Relaxed structures: Co5Ga3

In Co5Ga3, every Co atom was replaced by Fe or Ni. Each began in the structure of Co5Ga3, and the atoms and the lattice relaxed within its symmetry.

Co5Ga3 (Cmmm), spin-polarized, relaxed in LDA (GPAW):
{"group": "Cmmm", "cell": {"a": 5.642, "b": 7.913, "c": 3.938}, "sites": [["Co", "2a", 0, 0, 0], ["Co", "4e", 0.25, 0.25, 0], ["Co", "4h", 0.2448, 0.5, 0.5], ["Ga", "2b", 0, 0.5, 0], ["Ga", "4j", 0, 0.2388, 0.5]]}

Fe5Ga3 (Cmmm), spin-polarized, unstable to distortion according to a learned potential, relaxed in PBEsol (VASP):
{"group": "Cmmm", "cell": {"a": 5.701, "b": 8.06, "c": 4.02}, "sites": [["Fe", "2a", 0, 0, 0], ["Fe", "4e", 0.25, 0.25, 0], ["Fe", "4h", 0.2349, 0.5, 0.5], ["Ga", "2b", 0, 0.5, 0], ["Ga", "4j", 0, 0.2355, 0.5]]}

Ni5Ga3 (Cmmm), relaxed in PBEsol (VASP):
{"group": "Cmmm", "cell": {"a": 6.661, "b": 7.426, "c": 3.696}, "sites": [["Ga", "2b", 0, 0.5, 0], ["Ga", "4j", 0, 0.2187, 0.5], ["Ni", "2a", 0, 0, 0], ["Ni", "4e", 0.25, 0.25, 0], ["Ni", "4h", 0.2249, 0.5, 0.5]]}

Ni5Ga3 (Cmmm), relaxed in LDA (GPAW):
{"group": "Cmmm", "cell": {"a": 6.572, "b": 7.379, "c": 3.672}, "sites": [["Ga", "2b", 0, 0.5, 0], ["Ga", "4j", 0, 0.2176, 0.5], ["Ni", "2a", 0, 0, 0], ["Ni", "4e", 0.25, 0.25, 0], ["Ni", "4h", 0.224, 0.5, 0.5]]}
